Relaxed structures: Y2RuFe3

The amount of Zr in Y2RuFe3 was varied, by putting it in place of one Y atom in cells of 36 and 12 atoms. In each cell the atoms and the lattice relaxed.

Zr substituting for Y in Y2RuFe3 (P63/mmc), 8.33% Zr, spin-polarized, relaxed in PBEsol:
{"group": "P31m", "cell": {"a": 8.7, "c": 8.532}, "sites": [["Fe", "3c", 0, 0.4995, 0.751], ["Fe", "3c", 0, 0.8373, 0.2459], ["Fe", "6d", 0.1608, 0.3274, 0.7521], ["Fe", "6d", 0.1689, 0.6676, 0.2496], ["Ru", "3c", 0, 0.6672, 0.4998], ["Ru", "3c", 0, 0.6735, 0.9998], ["Y", "1a", 0, 0, 0.5627], ["Y", "2b", "1/3", "2/3", 0.5653], ["Y", "2b", "1/3", "2/3", 0.9352], ["Y", "3c", 0, 0.3334, 0.4363], ["Y", "3c", 0, 0.3352, 0.0639], ["Zr", "1a", 0, 0, 0.9361]]}

Zr substituting for Y in Y2RuFe3 (P63/mmc), 25% Zr, spin-polarized, relaxed in PBEsol:
12
Lattice="4.997 0 0 -2.4985 4.3276 0 0 0 8.5036" pbc="T T T"
Ru 0 0 0.005
Zr 0 2.885 0.554
Fe 1.265 0.73 2.082
Fe 3.732 0.73 2.082
Fe 2.499 2.867 2.082
Y 0 2.885 3.698
Ru 0 0 4.256
Y 2.499 1.443 4.788
Fe 0 1.468 6.421
Fe -1.227 3.594 6.421
Fe 1.227 3.594 6.421
Y 2.499 1.443 7.962
